Mg2In2Se5 (P-3m1)

This crystal was derived from Mg2Al2Se5 (P-3m1) by replacing Al by In.

VASP relaxed the cell in r2SCAN+D3(BJ), with PBE PAW potentials (Mg, Se, In_d), a 450 eV cutoff, Gaussian smearing of 0.02 eV. That geometry also served for the hybrid HSE06+D3(BJ) (VASP).

Computing times, on virtual CPUs of a shared Intel Xeon server
Method | k-points | One run
r2SCAN+D3(BJ) (VASP) | 7×7×2 | not given
TASK (GPAW) | 7×7×2 | 2.1 min on 2 CPUs
r2SCAN+D4 (VASP) | 7×7×2 | not given
HSE06+D3(BJ) (VASP) | 4×4×1 | not given
HSEsol (VASP) | 4×4×1 | not given
One run is the wall time to compute the 9-atom cell from scratch, at fixed geometry with those k-points, plus any analysis of its bands, orbitals and charges, which differs between methods.

For the thermal conductivity, force constants were fitted to randomly displaced supercells, with k-meshes of their own, for the phonons' Boltzmann equation with three-phonon, four-phonon and isotope scattering. The crystal is perfect, ordered and at its 0 K volume, and conduction and scattering by electrons are left out. With r2SCAN or PBEsol, half of about 90 measured crystals came within a fifth and nine in ten within a factor of 2, not counting the softest and most anharmonic, for which no value is given. Heat that tunnels between modes is added, by Wigner's formula. Where no program gave Born charges under r2SCAN, PBEsol's were used, which in eleven tests changed a value by up to 4%. In about ten layered crystals, r2SCAN with dispersion was typically 40% too high along the layers, and 0.8 to 2.2 times the measured value across them. A learned potential lacks long-range dipole forces, and is typically 10 to 25% from DFT.

data_Mg2In2Se5
_symmetry_space_group_name_H-M 'P-3m1'
_symmetry_Int_Tables_number 164
_cell_length_a 4.013
_cell_length_b 4.013
_cell_length_c 16.424
_cell_angle_alpha 90
_cell_angle_beta 90
_cell_angle_gamma 120
loop_
_atom_site_label
_atom_site_fract_x
_atom_site_fract_y
_atom_site_fract_z
Mg1 0.3333 0.6667 0.0953
In1 0.6667 0.3333 0.3277
Se1 0 0 0
Se2 0.3333 0.6667 0.4034
Se3 0.6667 0.3333 0.1758

Band gap (eV): r2SCAN+D3(BJ) gives 1.11, HSE06+D3(BJ) gives 1.51
Formation energy (eV/atom): r2SCAN+D3(BJ) gives −1.041
Volume per atom (Å³): r2SCAN+D3(BJ) gives 25.44
Mean lattice thermal conductivity at 300 K (W/(m K)): r2SCAN+D3(BJ) gives 3.97

In r2SCAN+D3(BJ) the gap is direct; the valence edge is mainly Se p; the conduction edge is mainly In s, Se s and Se p. In Quantum ESPRESSO, rev-vdW-DF2 gives a band gap of 0.55 eV (while in VASP it gives 0.47 eV). Local-orbital LDA in the program SIESTA disagrees on the band gap, giving 0.42 eV. All-electron LDA in the program FLEUR disagrees on the band gap, giving 0.44 eV.

At 0 K, r2SCAN+D3(BJ) finds no imaginary vibration at the zone centre.